Relaxed structures: Cu3AsTe4

In Cu3AsTe4, one As atom in 4 was replaced by Ge or Bi. All runs used one cell of 32 atoms, in which the atoms and the lattice relaxed.

Cu3AsTe4 (I-42m), relaxed in HSE06:
{"group": "I-42m", "cell": {"a": 6.013, "c": 11.812}, "sites": [["As", "2b", 0, 0, 0.5], ["Cu", "2a", 0, 0, 0], ["Cu", "4d", 0, 0.5, 0.25], ["Te", "8i", 0.2485, 0.2485, 0.13]]}

Cu3AsTe4 (I-42m), relaxed in HSE12:
{"group": "I-42m", "cell": {"a": 6.011, "c": 11.8}, "sites": [["As", "2b", 0, 0, 0.5], ["Cu", "2a", 0, 0, 0], ["Cu", "4d", 0, 0.5, 0.25], ["Te", "8i", 0.2499, 0.2499, 0.6295]]}

Ge substituting for As in Cu3AsTe4 (I-42m), 1 in 4, relaxed in r2SCAN:
{"group": "I-4m2", "cell": {"a": 8.441, "c": 23.713}, "sites": [["As", "2b", 0, 0, 0.5], ["As", "2c", 0, 0.5, 0.25], ["As", "2d", 0, 0.5, 0.75], ["Cu", "4e", 0, 0, 0.2492], ["Cu", "4f", 0, 0.5, 0.5004], ["Cu", "16j", 0.2492, 0.2505, 0.3752], ["Ge", "2a", 0, 0, 0], ["Te", "8i", 0, 0.2395, 0.3154], ["Te", "8i", 0, 0.2409, 0.8165], ["Te", "8i", 0, 0.2557, 0.0644], ["Te", "8i", 0, 0.2595, 0.5659]]}

Ge substituting for As in Cu3AsTe4 (I-42m), 1 in 4, relaxed in PBEsol:
{"group": "I-4m2", "cell": {"a": 8.374, "c": 23.51}, "sites": [["As", "2b", 0, 0, 0.5], ["As", "2c", 0, 0.5, 0.25], ["As", "2d", 0, 0.5, 0.75], ["Cu", "4e", 0, 0, 0.2492], ["Cu", "4f", 0, 0.5, 0.5001], ["Cu", "16j", 0.2491, 0.2505, 0.3752], ["Ge", "2a", 0, 0, 0], ["Te", "8i", 0, 0.237, 0.3158], ["Te", "8i", 0, 0.2385, 0.8168], ["Te", "8i", 0, 0.2579, 0.065], ["Te", "8i", 0, 0.2621, 0.5663]]}

Ge substituting for As in Cu3AsTe4 (I-42m), 1 in 4, relaxed in HSE06:
{"group": "I-4m2", "cell": {"a": 8.473, "c": 23.713}, "sites": [["As", "2b", 0, 0, 0.5], ["As", "2c", 0, 0.5, 0.25], ["As", "2d", 0, 0.5, 0.75], ["Cu", "4e", 0, 0, 0.248], ["Cu", "4f", 0, 0.5, 0.5002], ["Cu", "16j", 0.2477, 0.2511, 0.3752], ["Ge", "2a", 0, 0, 0], ["Te", "8i", 0, 0.2454, 0.3137], ["Te", "8i", 0, 0.2491, 0.8163], ["Te", "8i", 0, 0.2511, 0.064], ["Te", "8i", 0, 0.252, 0.5651]]}

Ge substituting for As in Cu3AsTe4 (I-42m), 1 in 4, relaxed in HSE12:
{"group": "I-4m2", "cell": {"a": 8.468, "c": 23.69}, "sites": [["As", "2b", 0, 0, 0.5], ["As", "2c", 0, 0.5, 0.25], ["As", "2d", 0, 0.5, 0.75], ["Cu", "4e", 0, 0, 0.2479], ["Cu", "4f", 0, 0.5, 0.5001], ["Cu", "16j", 0.2474, 0.2512, 0.3753], ["Ge", "2a", 0, 0, 0], ["Te", "8i", 0, 0.2468, 0.3134], ["Te", "8i", 0, 0.25, 0.0638], ["Te", "8i", 0, 0.2505, 0.5648], ["Te", "8i", 0, 0.2508, 0.8161]]}

Bi substituting for As in Cu3AsTe4 (I-42m), 1 in 4, relaxed in r2SCAN:
{"group": "I-4m2", "cell": {"a": 8.5, "c": 23.95}, "sites": [["As", "2b", 0, 0, 0.5], ["As", "2c", 0, 0.5, 0.25], ["As", "2d", 0, 0.5, 0.75], ["Bi", "2a", 0, 0, 0], ["Cu", "4e", 0, 0, 0.2447], ["Cu", "4f", 0, 0.5, 0.5007], ["Cu", "16j", 0.2447, 0.2451, 0.3731], ["Te", "8i", 0, 0.2324, 0.3119], ["Te", "8i", 0, 0.244, 0.8178], ["Te", "8i", 0, 0.2592, 0.5655], ["Te", "8i", 0, 0.2786, 0.0718]]}

Bi substituting for As in Cu3AsTe4 (I-42m), 1 in 4, relaxed in PBEsol:
{"group": "I-4m2", "cell": {"a": 8.425, "c": 23.739}, "sites": [["As", "2b", 0, 0, 0.5], ["As", "2c", 0, 0.5, 0.25], ["As", "2d", 0, 0.5, 0.75], ["Bi", "2a", 0, 0, 0], ["Cu", "4e", 0, 0, 0.2443], ["Cu", "4f", 0, 0.5, 0.5012], ["Cu", "16j", 0.2443, 0.2451, 0.3732], ["Te", "8i", 0, 0.23, 0.3122], ["Te", "8i", 0, 0.2422, 0.8184], ["Te", "8i", 0, 0.2611, 0.566], ["Te", "8i", 0, 0.2812, 0.0722]]}

Bi substituting for As in Cu3AsTe4 (I-42m), 1 in 4, relaxed in HSE06:
{"group": "I-4m2", "cell": {"a": 8.543, "c": 23.881}, "sites": [["As", "2b", 0, 0, 0.5], ["As", "2c", 0, 0.5, 0.25], ["As", "2d", 0, 0.5, 0.75], ["Bi", "2a", 0, 0, 0], ["Cu", "4e", 0, 0, 0.2457], ["Cu", "4f", 0, 0.5, 0.5001], ["Cu", "16j", 0.2455, 0.2455, 0.3732], ["Te", "8i", 0, 0.2429, 0.3117], ["Te", "8i", 0, 0.2514, 0.5647], ["Te", "8i", 0, 0.2518, 0.8164], ["Te", "8i", 0, 0.2705, 0.0709]]}

Bi substituting for As in Cu3AsTe4 (I-42m), 1 in 4, relaxed in HSE12:
{"group": "I-4m2", "cell": {"a": 8.545, "c": 23.826}, "sites": [["As", "2b", 0, 0, 0.5], ["As", "2c", 0, 0.5, 0.25], ["As", "2d", 0, 0.5, 0.75], ["Bi", "2a", 0, 0, 0], ["Cu", "4e", 0, 0, 0.2458], ["Cu", "4f", 0, 0.5, 0.0002], ["Cu", "16j", 0.2453, 0.2456, 0.6268], ["Te", "8i", 0, 0.2454, 0.3115], ["Te", "8i", 0, 0.2496, 0.5644], ["Te", "8i", 0, 0.2538, 0.816], ["Te", "8i", 0, 0.268, 0.0707]]}
